Crystal record: HfTeH2 (R-3m)

HfTeH2 was built from HfSeH2 (R-3m) by replacing Se by Te.

The geometry is from r2SCAN+D3(BJ) (our DFT code, 500 eV cutoff) under symmetry constraints. Values from the hybrid HSE06+D3(BJ) (our DFT code) and rVV10 (our DFT code) follow a separate relaxation.

Computing times, on virtual CPUs of a shared AMD EPYC server
Method | k-points | One run
r2SCAN+D3(BJ) (our DFT code) | 8×8×8 | 44 s on 1 CPU
r2SCAN+D3(BJ) (VASP) | 8×8×8 | not given
rVV10 (our DFT code) | 8×8×8 | 28 s on 1 CPU
r2SCAN+rVV10 (VASP) | 8×8×8 | not given
SCAN+rVV10 (VASP) | 8×8×8 | not given
Hartree-Fock (our DFT code) | 5×5×5 | 50 s on 2 CPUs
HSE06+D3(BJ) (our DFT code) | 5×5×5 | 30 s on 2 CPUs
RPA@r2SCAN (VASP) | n/a | not given
One run is the wall time to compute the 8-atom cell from scratch, at fixed geometry with those k-points, plus any analysis of its bands, orbitals and charges, which differs between methods. Semilocal runs correct the energies, forces and stresses of HSE06+D3(BJ) (our DFT code) for a coarse k-mesh, and a single run's time leaves them out. The RPA's time for a cell covers about twenty starts of its program, on the primitive cell and several k-meshes, which count as one run.

Spin-orbit coupling is left out of the properties listed below, though the crystal holds Te. HSE06+D3(BJ) (our DFT code): In tests on layered crystals, this functional made a layer's own lattice about 1% too small, and put the layers about 3% too close. The HSE06+D3(BJ) k-mesh is coarse, which can put its gap about 0.1 eV off.

The crystal is trigonal (R-3m). Its primitive cell in fractional coordinates:
a, b, c = 3.572, 3.572, 10.715 Å; α, β, γ = 90°, 99.59°, 120°
H 0.3689 0.1844 0.5533
H 0.6311 0.8156 0.4467
H 0.9178 0.4589 0.3768
H 0.0822 0.5411 0.6232
Te 0.5528 0.2764 0.8292
Te 0.4472 0.7236 0.1708
Hf 0.2388 0.1194 0.3583
Hf 0.7612 0.8806 0.6417

Band gap (eV): r2SCAN+D3(BJ) gives 0.25, HSE06+D3(BJ) gives 0.37, rVV10 gives 0.11
Formation energy (eV/atom): r2SCAN+D3(BJ) gives −0.630, HSE06+D3(BJ) gives −0.668, rVV10 gives −0.496
Volume per atom (Å³): r2SCAN+D3(BJ) gives 14.52, HSE06+D3(BJ) gives 13.60, rVV10 gives 15.03
Bulk modulus (GPa): rVV10 gives 50
Harmonic-mean electron mass (m_e): HSE06+D3(BJ) gives 0.336
Harmonic-mean hole mass (m_e): HSE06+D3(BJ) gives 0.26

Hartree-Fock typically makes a semiconductor's gap 5.9 eV too wide. Hartree-Fock in our DFT code disagrees on the band gap, giving 5.46 eV.

At 0 K, r2SCAN+D3(BJ) finds no imaginary vibration at the zone centre. The RPA's numerical error is about 5 meV per atom in a crystal with a clear gap and 15 in one without, or at times three times that, so it doesn't resolve smaller differences. In RPA@r2SCAN (VASP), at the r2SCAN+D3(BJ) geometry, this crystal's formation energy from the elements is −0.534 eV/atom.